Relaxed structures: Ag2Al

One point defect at a time was put into Ag2Al: Ag vacancy (site 3 of 4); Al-on-Ag antisite (site 4 of 4). The perfect cell has 36 atoms. Its lattice was held, and the atoms relaxed.

Ag2Al (Cm), relaxed in r2SCAN+D4:
{"group": "Cm", "cell": {"a": 10.348, "b": 2.901, "c": 6.713, "beta": 103.0}, "sites": [["Ag", "2a", 0.0014, 0, 0.9971], ["Ag", "2a", 0.0593, 0, 0.5927], ["Ag", "2a", 0.183, 0.5, 0.3084], ["Ag", "2a", 0.3357, 0, 0.6606], ["Al", "2a", 0.2201, 0.5, 0.9206], ["Al", "2a", 0.4006, 0, 0.2738]]}

A neutral Ag vacancy (site 3 of 4) in Ag2Al (Cm), 36-atom cell, relaxed in r2SCAN:
35
Lattice="3.682 4.37 6.5726 -3.682 4.37 -6.5726 -6.7147 -4.37 6.5661" pbc="T T T"
Ag -1.447 1.442 -2.044
Ag -1.434 4.37 -2.019
Al -3.736 2.894 -1.815
Ag -0.014 0 0.018
Ag -5.217 1.457 0.022
Ag 0.002 2.93 0.046
Ag -5.186 4.37 0
Ag 0.002 5.81 0.046
Al -7.602 0 0.528
Al -2.399 1.462 0.533
Al -2.375 4.37 0.537
Ag -4.005 0 2.234
Ag 1.204 1.491 2.231
Ag -4.007 2.923 2.234
Ag 1.204 7.249 2.231
Ag -6.439 -1.463 2.68
Ag -1.221 0 2.671
Ag -6.439 1.463 2.68
Ag -1.183 2.944 2.679
Ag -1.183 5.796 2.679
Ag -2.949 -1.46 4.545
Ag -2.949 1.46 4.545
Ag 2.235 2.928 4.529
Ag -2.958 4.37 4.548
Al -5.294 -2.924 4.742
Al -5.294 2.924 4.742
Al -5.266 0 4.794
Al -0.054 1.476 4.758
Al -0.057 4.37 4.756
Ag -1.535 2.913 6.594
Al -3.96 -1.426 7.099
Al -3.96 1.426 7.099
Al 1.283 2.908 7.105
Ag -0.325 1.447 8.807
Ag -2.88 0 9.163

A neutral Ag vacancy (site 3 of 4) in Ag2Al (Cm), 36-atom cell, relaxed in PBEsol:
35
Lattice="3.6616 4.3612 6.5215 -3.6616 4.3612 -6.5215 -6.6299 -4.3612 6.4884" pbc="T T T"
Ag -3.658 4.361 -6.509
Ag -2.477 2.881 -4.309
Ag -1.445 1.442 -2.019
Ag -1.433 4.361 -1.996
Al -3.718 2.891 -1.83
Ag -5.147 1.452 -0.001
Ag 0.024 2.927 0.042
Ag -5.125 4.361 -0.014
Ag 0.024 5.796 0.042
Al -7.499 0 0.529
Al -2.348 1.46 0.548
Al -2.329 4.361 0.553
Ag -3.971 0 2.198
Ag 1.184 1.48 2.213
Ag -3.972 2.916 2.197
Ag -6.378 -1.461 2.635
Ag -1.215 0 2.643
Ag -6.378 1.461 2.635
Ag -1.176 2.938 2.645
Ag -1.176 5.785 2.645
Ag -2.918 -1.458 4.501
Ag -2.918 1.458 4.501
Ag 2.217 2.919 4.503
Ag -2.923 4.361 4.499
Al -5.238 -2.917 4.664
Al -5.211 0 4.708
Al -0.057 1.47 4.692
Al -5.238 2.917 4.664
Al -0.048 4.361 4.667
Ag -1.485 2.909 6.521
Al -3.888 -1.418 7.058
Al -3.888 1.418 7.058
Al 1.313 2.901 7.07
Ag -0.31 1.445 8.719
Ag -2.822 0 9.088

A neutral Ag vacancy (site 3 of 4) in Ag2Al (Cm), 36-atom cell, relaxed in r2SCAN+D4:
35
Lattice="3.6625 4.3522 6.5415 -3.6625 4.3522 -6.5415 -6.6859 -4.3522 6.5388" pbc="T T T"
Ag -1.44 1.435 -2.037
Ag -1.425 4.352 -2.011
Al -3.719 2.883 -1.801
Ag -0.016 0 0.019
Ag -5.194 1.451 0.024
Ag 0.002 2.92 0.048
Ag -5.166 4.352 0.006
Ag 0.002 5.785 0.048
Al -7.568 0 0.526
Al -2.388 1.457 0.53
Al -2.366 4.352 0.533
Ag -3.987 0 2.225
Ag 1.198 1.486 2.22
Ag -3.99 2.912 2.226
Ag 1.198 7.218 2.22
Ag -6.409 -1.457 2.67
Ag -1.215 0 2.661
Ag -6.409 1.457 2.67
Ag -1.175 2.934 2.667
Ag -1.175 5.771 2.667
Ag -2.936 -1.454 4.524
Ag -2.936 1.454 4.524
Ag 2.223 2.917 4.505
Ag -2.943 4.352 4.526
Al -5.27 -2.913 4.725
Al -0.056 1.469 4.74
Al -5.27 2.913 4.725
Al -0.057 4.352 4.734
Al -5.243 0 4.773
Ag -1.531 2.901 6.566
Al -3.946 -1.419 7.068
Al -3.946 1.419 7.068
Al 1.275 2.895 7.072
Ag -0.327 1.441 8.767
Ag -2.873 0 9.123

A neutral Al-on-Ag antisite (site 4 of 4) in Ag2Al (Cm), 36-atom cell, relaxed in r2SCAN:
36
Lattice="3.682 4.37 6.5726 -3.682 4.37 -6.5726 -6.7147 -4.37 6.5661" pbc="T T T"
Ag -2.491 2.912 -4.334
Ag -1.42 1.47 -2.022
Ag -1.414 4.37 -2.038
Al -3.74 2.926 -1.796
Ag -0.025 0 0.027
Ag -5.244 1.43 -0.008
Ag -0.027 2.92 0.035
Ag -0.027 5.82 0.035
Al -7.634 0 0.494
Al -2.409 1.461 0.535
Al -2.431 4.37 0.484
Ag -4.007 0 2.229
Ag 1.191 1.458 2.238
Ag -4.004 2.925 2.247
Ag 1.193 4.37 2.244
Ag -6.434 -1.457 2.657
Ag -1.24 0 2.686
Ag -6.434 1.457 2.657
Ag -1.239 2.928 2.694
Ag -1.239 5.812 2.694
Al -2.861 4.37 4.449
Ag -2.958 -1.492 4.539
Ag -2.958 1.492 4.539
Ag 2.262 2.9 4.551
Al -5.275 -2.92 4.777
Al -5.262 0 4.77
Al -0.058 1.444 4.777
Al -5.275 2.92 4.777
Al 0.004 4.37 4.797
Ag -1.551 0 6.586
Ag -1.562 2.94 6.565
Al -3.938 -1.448 7.086
Al -3.938 1.448 7.086
Al 1.273 2.909 7.108
Ag -0.322 1.445 8.82
Ag -2.76 0 9.242

A neutral Al-on-Ag antisite (site 4 of 4) in Ag2Al (Cm), 36-atom cell, relaxed in PBEsol:
36
Lattice="3.6616 4.3612 6.5215 -3.6616 4.3612 -6.5215 -6.6299 -4.3612 6.4884" pbc="T T T"
Ag -2.49 2.904 -4.299
Ag -1.416 1.469 -2.001
Ag -1.418 4.361 -2.017
Al -3.72 2.916 -1.808
Ag -0.007 0 0.026
Ag -5.175 1.425 -0.027
Ag -0.009 2.915 0.03
Ag -0.009 5.807 0.03
Al -7.539 0 0.507
Al -2.381 4.361 0.505
Al -2.358 1.458 0.554
Ag -3.972 0 2.194
Ag 1.171 1.457 2.222
Ag -3.971 2.915 2.208
Ag 1.18 4.361 2.22
Ag -6.372 -1.453 2.613
Ag -6.372 1.453 2.613
Ag -1.231 0 2.66
Ag -1.227 2.923 2.663
Ag -1.227 5.799 2.663
Al -2.822 4.361 4.387
Ag -2.928 -1.487 4.494
Ag -2.928 1.487 4.494
Ag 2.246 2.892 4.52
Al -5.231 -2.911 4.697
Al -5.209 0 4.689
Al -0.058 1.445 4.714
Al -5.231 2.911 4.697
Al 0.025 4.361 4.734
Ag -1.501 0 6.514
Ag -1.513 2.936 6.494
Al -3.855 -1.45 7.036
Al -3.855 1.45 7.036
Al 1.304 2.903 7.075
Ag -0.31 1.447 8.729
Ag -2.715 0 9.145

A neutral Al-on-Ag antisite (site 4 of 4) in Ag2Al (Cm), 36-atom cell, relaxed in r2SCAN+D4:
36
Lattice="3.6625 4.3522 6.5415 -3.6625 4.3522 -6.5415 -6.6859 -4.3522 6.5388" pbc="T T T"
Ag -2.479 2.9 -4.314
Ag -1.412 1.464 -2.013
Ag -1.406 4.352 -2.029
Al -3.722 2.915 -1.785
Ag -0.026 0 0.027
Ag -5.22 1.424 -0.006
Ag -0.028 2.908 0.036
Ag -0.028 5.796 0.036
Al -7.599 0 0.493
Al -2.399 1.455 0.532
Al -2.419 4.352 0.483
Ag -3.99 0 2.219
Ag 1.184 1.452 2.228
Ag -3.987 2.913 2.238
Ag 1.186 4.352 2.233
Ag -6.405 -1.451 2.647
Ag -6.405 1.451 2.647
Ag -1.235 0 2.674
Ag -1.234 2.916 2.683
Ag -1.234 5.788 2.683
Al -2.85 4.352 4.429
Ag -2.945 -1.485 4.518
Ag -2.945 1.485 4.518
Ag 2.25 2.888 4.528
Al -5.251 -2.908 4.759
Al -5.24 0 4.752
Al -0.06 1.438 4.757
Al -5.251 2.908 4.759
Al 0.002 4.352 4.777
Ag -1.558 2.928 6.535
Ag -1.547 0 6.558
Al -3.922 -1.442 7.054
Al -3.922 1.442 7.054
Al 1.264 2.897 7.074
Ag -0.324 1.439 8.78
Ag -2.75 0 9.201
